Relaxed structures: IrPdZnSn

One point defect at a time was put into IrPdZnSn: Sn vacancy; Ir vacancy; Zn-on-Ir antisite. The perfect cell has 32 atoms. Its lattice was held, and the atoms relaxed.

IrPdZnSn (I-4m2), relaxed in PBEsol (our DFT code):
{"group": "I-4m2", "cell": {"a": 4.13, "c": 7.195}, "sites": [["Ir", "2a", 0, 0, 0], ["Pd", "2b", 0, 0, 0.5], ["Sn", "2d", 0, 0.5, 0.75], ["Zn", "2c", 0, 0.5, 0.25]]}

IrPdZnSn (I-4m2), relaxed in SOGGA11 (VASP):
{"group": "I-4m2", "cell": {"a": 4.205, "c": 7.297}, "sites": [["Ir", "2a", 0, 0, 0], ["Pd", "2b", 0, 0, 0.5], ["Sn", "2d", 0, 0.5, 0.75], ["Zn", "2c", 0, 0.5, 0.25]]}

IrPdZnSn (I-4m2), relaxed in r2SCAN+D3(BJ) (our DFT code):
{"group": "I-4m2", "cell": {"a": 4.133, "c": 7.169}, "sites": [["Ir", "2a", 0, 0, 0], ["Pd", "2b", 0, 0, 0.5], ["Sn", "2d", 0, 0.5, 0.75], ["Zn", "2c", 0, 0.5, 0.25]]}

A neutral Sn vacancy in IrPdZnSn (I-4m2), 32-atom cell, relaxed in r2SCAN (our DFT code):
{"group": "I-4m2", "cell": {"a": 8.312, "c": 14.404}, "sites": [["Ir", "8i", 0, 0.2441, 0.8795], ["Ir", "8i", 0, 0.2483, 0.3742], ["Pd", "8i", 0, 0.2543, 0.1275], ["Pd", "8i", 0, 0.258, 0.6287], ["Sn", "2c", 0, 0.5, 0.25], ["Sn", "4e", 0, 0, 0.2498], ["Sn", "8g", 0.2479, 0.2479, 0.5], ["Zn", "2a", 0, 0, 0], ["Zn", "2b", 0, 0, 0.5], ["Zn", "4f", 0, 0.5, 0.5057], ["Zn", "8h", 0.2315, 0.2685, 0.75]]}

A neutral Sn vacancy in IrPdZnSn (I-4m2), 32-atom cell, relaxed in PBEsol (our DFT code):
{"group": "I-4m2", "cell": {"a": 8.261, "c": 14.391}, "sites": [["Ir", "8i", 0, 0.245, 0.8791], ["Ir", "8i", 0, 0.2484, 0.374], ["Pd", "8i", 0, 0.2539, 0.1274], ["Pd", "8i", 0, 0.258, 0.6284], ["Sn", "2c", 0, 0.5, 0.25], ["Sn", "4e", 0, 0, 0.2497], ["Sn", "8g", 0.248, 0.248, 0.5], ["Zn", "2a", 0, 0, 0], ["Zn", "2b", 0, 0, 0.5], ["Zn", "4f", 0, 0.5, 0.5047], ["Zn", "8h", 0.2322, 0.2678, 0.75]]}

A neutral Sn vacancy in IrPdZnSn (I-4m2), 32-atom cell, relaxed in SOGGA11 (VASP):
{"group": "I-4m2", "cell": {"a": 8.409, "c": 14.595}, "sites": [["Ir", "8i", 0, 0.2428, 0.8804], ["Ir", "8i", 0, 0.2486, 0.3742], ["Pd", "8i", 0, 0.2544, 0.1286], ["Pd", "8i", 0, 0.2584, 0.6276], ["Sn", "2c", 0, 0.5, 0.25], ["Sn", "4e", 0, 0, 0.2504], ["Sn", "8g", 0.2482, 0.2482, 0.5], ["Zn", "2a", 0, 0, 0], ["Zn", "2b", 0, 0, 0.5], ["Zn", "4f", 0, 0.5, 0.5047], ["Zn", "8h", 0.2294, 0.2706, 0.75]]}

A neutral Sn vacancy in IrPdZnSn (I-4m2), 32-atom cell, relaxed in r2SCAN+D3(BJ) (our DFT code):
{"group": "I-4m2", "cell": {"a": 8.266, "c": 14.337}, "sites": [["Ir", "8i", 0, 0.245, 0.8789], ["Ir", "8i", 0, 0.2483, 0.374], ["Pd", "8i", 0, 0.254, 0.1273], ["Pd", "8i", 0, 0.2589, 0.6293], ["Sn", "2c", 0, 0.5, 0.25], ["Sn", "4e", 0, 0, 0.2497], ["Sn", "8g", 0.2478, 0.2478, 0.5], ["Zn", "2a", 0, 0, 0], ["Zn", "2b", 0, 0, 0.5], ["Zn", "4f", 0, 0.5, 0.5051], ["Zn", "8h", 0.2328, 0.2672, 0.75]]}

A neutral Ir vacancy in IrPdZnSn (I-4m2), 32-atom cell, relaxed in r2SCAN (our DFT code):
{"group": "I-4m2", "cell": {"a": 8.312, "c": 14.404}, "sites": [["Ir", "2b", 0, 0, 0.5], ["Ir", "4f", 0, 0.5, 0.0033], ["Ir", "8h", 0.2499, 0.2501, 0.25], ["Pd", "2c", 0, 0.5, 0.25], ["Pd", "2d", 0, 0.5, 0.75], ["Pd", "4e", 0, 0, 0.2437], ["Pd", "8g", 0.2466, 0.2466, 0], ["Sn", "8i", 0, 0.2466, 0.3753], ["Sn", "8i", 0, 0.2508, 0.8767], ["Zn", "8i", 0, 0.2499, 0.6247], ["Zn", "8i", 0, 0.254, 0.1263]]}

A neutral Ir vacancy in IrPdZnSn (I-4m2), 32-atom cell, relaxed in PBEsol (our DFT code):
{"group": "I-4m2", "cell": {"a": 8.261, "c": 14.391}, "sites": [["Ir", "2b", 0, 0, 0.5], ["Ir", "4f", 0, 0.5, 0.003], ["Ir", "8h", 0.25, 0.25, 0.75], ["Pd", "2c", 0, 0.5, 0.25], ["Pd", "2d", 0, 0.5, 0.75], ["Pd", "4e", 0, 0, 0.2451], ["Pd", "8g", 0.2481, 0.2481, 0], ["Sn", "8i", 0, 0.247, 0.3751], ["Sn", "8i", 0, 0.2489, 0.8774], ["Zn", "8i", 0, 0.2508, 0.625], ["Zn", "8i", 0, 0.2531, 0.1259]]}

A neutral Ir vacancy in IrPdZnSn (I-4m2), 32-atom cell, relaxed in SOGGA11 (VASP):
{"group": "I-4m2", "cell": {"a": 8.409, "c": 14.595}, "sites": [["Ir", "2b", 0, 0, 0.5], ["Ir", "4f", 0, 0.5, 0.0033], ["Ir", "8h", 0.2499, 0.2501, 0.25], ["Pd", "2c", 0, 0.5, 0.25], ["Pd", "2d", 0, 0.5, 0.75], ["Pd", "4e", 0, 0, 0.242], ["Pd", "8g", 0.2484, 0.2484, 0], ["Sn", "8i", 0, 0.2471, 0.3748], ["Sn", "8i", 0, 0.2515, 0.877], ["Zn", "8i", 0, 0.2493, 0.6251], ["Zn", "8i", 0, 0.2513, 0.1248]]}

A neutral Ir vacancy in IrPdZnSn (I-4m2), 32-atom cell, relaxed in r2SCAN+D3(BJ) (our DFT code):
{"group": "I-4m2", "cell": {"a": 8.266, "c": 14.337}, "sites": [["Ir", "2b", 0, 0, 0.5], ["Ir", "4f", 0, 0.5, 0.0028], ["Ir", "8h", 0.25, 0.25, 0.25], ["Pd", "2c", 0, 0.5, 0.25], ["Pd", "2d", 0, 0.5, 0.75], ["Pd", "4e", 0, 0, 0.2446], ["Pd", "8g", 0.2465, 0.2465, 0], ["Sn", "8i", 0, 0.247, 0.3754], ["Sn", "8i", 0, 0.2496, 0.8769], ["Zn", "8i", 0, 0.2502, 0.6247], ["Zn", "8i", 0, 0.253, 0.1258]]}

A neutral Zn-on-Ir antisite in IrPdZnSn (I-4m2), 32-atom cell, relaxed in r2SCAN (our DFT code):
{"group": "I-4m2", "cell": {"a": 8.312, "c": 14.404}, "sites": [["Ir", "2b", 0, 0, 0.5], ["Ir", "4f", 0, 0.5, 0.5015], ["Ir", "8h", 0.2476, 0.2524, 0.25], ["Pd", "2c", 0, 0.5, 0.25], ["Pd", "2d", 0, 0.5, 0.75], ["Pd", "4e", 0, 0, 0.2553], ["Pd", "8g", 0.2381, 0.2381, 0], ["Sn", "8i", 0, 0.251, 0.3786], ["Sn", "8i", 0, 0.2533, 0.8699], ["Zn", "2a", 0, 0, 0], ["Zn", "8i", 0, 0.2493, 0.6224], ["Zn", "8i", 0, 0.2531, 0.1297]]}

A neutral Zn-on-Ir antisite in IrPdZnSn (I-4m2), 32-atom cell, relaxed in PBEsol (our DFT code):
{"group": "I-4m2", "cell": {"a": 8.261, "c": 14.391}, "sites": [["Ir", "2b", 0, 0, 0.5], ["Ir", "4f", 0, 0.5, 0.5012], ["Ir", "8h", 0.2477, 0.2523, 0.25], ["Pd", "2c", 0, 0.5, 0.25], ["Pd", "2d", 0, 0.5, 0.75], ["Pd", "4e", 0, 0, 0.2548], ["Pd", "8g", 0.2397, 0.2397, 0], ["Sn", "8i", 0, 0.2509, 0.3781], ["Sn", "8i", 0, 0.253, 0.8704], ["Zn", "2a", 0, 0, 0], ["Zn", "8i", 0, 0.2494, 0.6227], ["Zn", "8i", 0, 0.2526, 0.1292]]}

A neutral Zn-on-Ir antisite in IrPdZnSn (I-4m2), 32-atom cell, relaxed in SOGGA11 (VASP):
{"group": "I-4m2", "cell": {"a": 8.409, "c": 14.595}, "sites": [["Ir", "2b", 0, 0, 0.5], ["Ir", "4f", 0, 0.5, 0.5002], ["Ir", "8h", 0.2477, 0.2523, 0.25], ["Pd", "2c", 0, 0.5, 0.25], ["Pd", "2d", 0, 0.5, 0.75], ["Pd", "4e", 0, 0, 0.2513], ["Pd", "8g", 0.2369, 0.2369, 0], ["Sn", "8i", 0, 0.2495, 0.3783], ["Sn", "8i", 0, 0.2566, 0.8694], ["Zn", "2a", 0, 0, 0], ["Zn", "8i", 0, 0.2476, 0.6223], ["Zn", "8i", 0, 0.2549, 0.13]]}

A neutral Zn-on-Ir antisite in IrPdZnSn (I-4m2), 32-atom cell, relaxed in r2SCAN+D3(BJ) (our DFT code):
{"group": "I-4m2", "cell": {"a": 8.266, "c": 14.337}, "sites": [["Ir", "2b", 0, 0, 0.5], ["Ir", "4f", 0, 0.5, 0.5013], ["Ir", "8h", 0.2478, 0.2522, 0.25], ["Pd", "2c", 0, 0.5, 0.25], ["Pd", "2d", 0, 0.5, 0.75], ["Pd", "4e", 0, 0, 0.2548], ["Pd", "8g", 0.2392, 0.2392, 0], ["Sn", "8i", 0, 0.251, 0.3782], ["Sn", "8i", 0, 0.2528, 0.8704], ["Zn", "2a", 0, 0, 0], ["Zn", "8i", 0, 0.2494, 0.6227], ["Zn", "8i", 0, 0.2525, 0.1291]]}
